Relaxed structures: SrPbSn2O6

In SrPbSn2O6, every Sn atom was replaced by Ti, Zr or Nb. Each began in the structure of SrPbSn2O6, and the atoms and the lattice relaxed within its symmetry.

SrPbSn2O6 (P4/mmm), unstable to distortion according to a learned potential, relaxed in r2SCAN:
{"group": "P4/mmm", "cell": {"a": 4.068, "c": 8.137}, "sites": [["O", "1a", 0, 0, 0], ["O", "1b", 0, 0, 0.5], ["O", "4i", 0, 0.5, 0.2458], ["Pb", "1d", 0.5, 0.5, 0.5], ["Sn", "2g", 0, 0, 0.2494], ["Sr", "1c", 0.5, 0.5, 0]]}

SrPbNb2O6 (P4/mmm), relaxed in r2SCAN:
{"group": "P4/mmm", "cell": {"a": 4.043, "c": 8.118}, "sites": [["Nb", "2g", 0, 0, 0.2472], ["O", "1a", 0, 0, 0], ["O", "1b", 0, 0, 0.5], ["O", "4i", 0, 0.5, 0.2438], ["Pb", "1d", 0.5, 0.5, 0.5], ["Sr", "1c", 0.5, 0.5, 0]]}

SrPbTi2O6 (P4/mmm), held on the lattice of SrPbSn2O6, relaxed in r2SCAN:
{"group": "P4/mmm", "cell": {"a": 4.068, "c": 8.137}, "sites": [["O", "1a", 0, 0, 0], ["O", "1b", 0, 0, 0.5], ["O", "4i", 0, 0.5, 0.2452], ["Pb", "1d", 0.5, 0.5, 0.5], ["Sr", "1c", 0.5, 0.5, 0], ["Ti", "2g", 0, 0, 0.2479]]}

SrPbTi2O6 (P4/mmm), held on the lattice of SrPbSn2O6, relaxed in PBEsol:
{"group": "P4/mmm", "cell": {"a": 4.065, "c": 8.132}, "sites": [["O", "1a", 0, 0, 0], ["O", "1b", 0, 0, 0.5], ["O", "4i", 0, 0.5, 0.245], ["Pb", "1d", 0.5, 0.5, 0.5], ["Sr", "1c", 0.5, 0.5, 0], ["Ti", "2g", 0, 0, 0.2479]]}
